Relaxed structures: Y5ZrSb6

One point defect at a time was put into Y5ZrSb6: Sb vacancy (site 2 of 2); Y interstitial. The perfect cell has 36 atoms. Its lattice was held, and the atoms relaxed.

A neutral Sb vacancy (site 2 of 2) in Y5ZrSb6 (C2/m), 36-atom cell, relaxed in r2SCAN:
35
Lattice="-1.2473 -6.5074 -7.0792 -1.2473 6.5074 -7.0792 10.0308 0 -7.0828" pbc="T T T"
Y 6.286 -2.151 -17.695
Zr 2.523 0.001 -17.694
Y 6.275 2.153 -17.695
Sb 7.631 -0.003 -15.957
Sb 0.086 0.012 -15.947
Y 5.025 -4.298 -14.168
Y 5.028 0 -14.165
Y 5.022 4.287 -14.16
Y 8.774 -2.197 -14.148
Y 1.298 2.171 -14.125
Sb 2.434 -0.015 -12.35
Sb -1.218 2.146 -12.371
Sb -1.188 -2.107 -12.313
Sb 6.312 -2.115 -12.35
Sb 6.315 2.108 -12.341
Zr -0.06 0.12 -10.708
Y 3.785 -2.171 -10.643
Zr 7.529 0.001 -10.61
Y 3.769 2.142 -10.615
Sb 4.972 -4.389 -8.895
Sb 8.749 -2.115 -8.894
Sb 5.073 -0.018 -8.872
Sb 1.226 2.081 -8.895
Sb 8.761 2.124 -8.891
Sb 4.981 4.39 -8.898
Y 2.515 -0.024 -7.083
Y 10.028 -0.001 -7.087
Y -1.244 2.217 -7.077
Y 2.508 4.288 -7.078
Sb 3.795 -2.119 -5.271
Sb -0.044 0.014 -5.28
Sb 7.449 -0.001 -5.289
Sb 3.776 2.093 -5.276
Y 1.264 -2.153 -3.536
Y 1.256 2.15 -3.529

A neutral Sb vacancy (site 2 of 2) in Y5ZrSb6 (C2/m), 36-atom cell, relaxed in PBEsol:
35
Lattice="-1.2309 -6.4177 -6.9764 -1.2309 6.4177 -6.9764 9.891 0 -6.9786" pbc="T T T"
Y 6.198 -2.116 -17.434
Zr 2.485 0.005 -17.435
Y 6.185 2.122 -17.439
Sb 0.082 0.006 -15.708
Sb 7.521 0.001 -15.717
Y 4.954 -4.231 -13.962
Y 4.958 -0.001 -13.958
Y 4.95 4.219 -13.955
Y 1.271 2.161 -13.931
Sb 6.222 -2.089 -12.167
Sb 2.4 -0.006 -12.186
Sb -1.201 2.112 -12.185
Sb 6.227 2.083 -12.158
Sb 2.514 4.327 -12.165
Sb -1.176 -2.081 -12.135
Y 3.71 -2.145 -10.487
Zr 7.422 0 -10.454
Zr -0.05 0.105 -10.541
Y 3.715 2.105 -10.46
Y 0.023 -4.282 -10.438
Sb 4.907 -4.327 -8.766
Sb 8.627 -2.088 -8.765
Sb 1.209 2.06 -8.766
Sb 8.638 2.097 -8.762
Sb 4.909 4.328 -8.771
Sb 5.002 -0.021 -8.738
Y -1.227 -2.168 -6.964
Y 2.466 -0.044 -6.996
Y 9.889 0.001 -6.982
Y -1.227 2.193 -6.973
Y 2.473 4.221 -6.972
Sb -0.041 0.027 -5.197
Sb 7.345 -0.001 -5.219
Sb 3.718 2.051 -5.213
Y 1.244 -2.121 -3.488

A neutral Y interstitial in Y5ZrSb6 (C2/m), 36-atom cell, relaxed in r2SCAN:
37
Lattice="-1.2473 -6.5074 -7.0792 -1.2473 6.5074 -7.0792 10.0308 0 -7.0828" pbc="T T T"
Sb 5.023 0 -19.422
Y 6.392 -2.113 -17.661
Zr 2.57 0 -17.68
Y 6.392 2.113 -17.661
Sb 7.805 0 -15.963
Sb 3.815 -2.11 -15.948
Sb 0.159 0 -15.909
Sb 3.815 2.11 -15.948
Sb 7.632 -4.277 -15.838
Sb 7.632 4.277 -15.838
Y 5.259 0 -14.517
Y 5.081 -4.32 -14.149
Y -2.408 0 -14.106
Y 5.081 4.32 -14.149
Sb 2.462 0 -12.371
Sb 6.364 -2.225 -12.348
Sb -1.131 -2.12 -12.312
Sb -1.131 2.12 -12.312
Sb 6.364 2.225 -12.348
Zr 5.041 0 -11.514
Y 0.08 -4.364 -10.575
Zr 0.054 0 -10.633
Y 0.08 4.364 -10.575
Y 3.6 -2.469 -10.521
Y 7.928 0 -10.455
Y 3.6 2.469 -10.521
Sb 1.202 -2.113 -8.848
Sb 5.091 0 -8.807
Sb 1.202 2.113 -8.848
Y 2.543 -4.26 -7.08
Y 2.527 0 -7.121
Y 2.543 4.26 -7.08
Y -1.138 -2.191 -6.984
Y -1.138 2.191 -6.984
Sb 3.814 -2.034 -5.32
Sb 0.135 0 -5.305
Sb 3.814 2.034 -5.32

A neutral Y interstitial in Y5ZrSb6 (C2/m), 36-atom cell, relaxed in PBEsol:
37
Lattice="-1.2309 -6.4177 -6.9764 -1.2309 6.4177 -6.9764 9.891 0 -6.9786" pbc="T T T"
Sb 4.95 0 -19.144
Y 6.307 -2.067 -17.393
Zr 2.533 0 -17.422
Y 6.307 2.067 -17.393
Sb 3.761 -2.082 -15.718
Sb 0.155 0 -15.669
Sb 7.718 0 -15.715
Sb 3.761 2.082 -15.718
Sb 7.524 -4.208 -15.603
Sb 7.524 4.208 -15.603
Y 5.193 0 -14.29
Y 5.005 -4.253 -13.945
Y -2.38 0 -13.902
Y 5.005 4.253 -13.945
Sb 2.422 0 -12.238
Sb 6.281 -2.216 -12.15
Sb -1.112 -2.093 -12.132
Sb -1.112 2.093 -12.132
Sb 6.281 2.216 -12.15
Zr 4.971 0 -11.351
Zr 0.063 0 -10.493
Y 0.078 -4.308 -10.419
Y 3.546 -2.42 -10.377
Y 3.546 2.42 -10.377
Y 0.078 4.308 -10.419
Y 7.808 0 -10.301
Sb 1.169 -2.078 -8.726
Sb 5.019 0 -8.667
Sb 1.169 2.078 -8.726
Y 2.505 -4.181 -6.988
Y 2.485 0 -7.035
Y 2.505 4.181 -6.988
Y -1.125 -2.161 -6.863
Y -1.125 2.161 -6.863
Sb 3.755 -1.997 -5.247
Sb 0.139 0 -5.228
Sb 3.755 1.997 -5.247
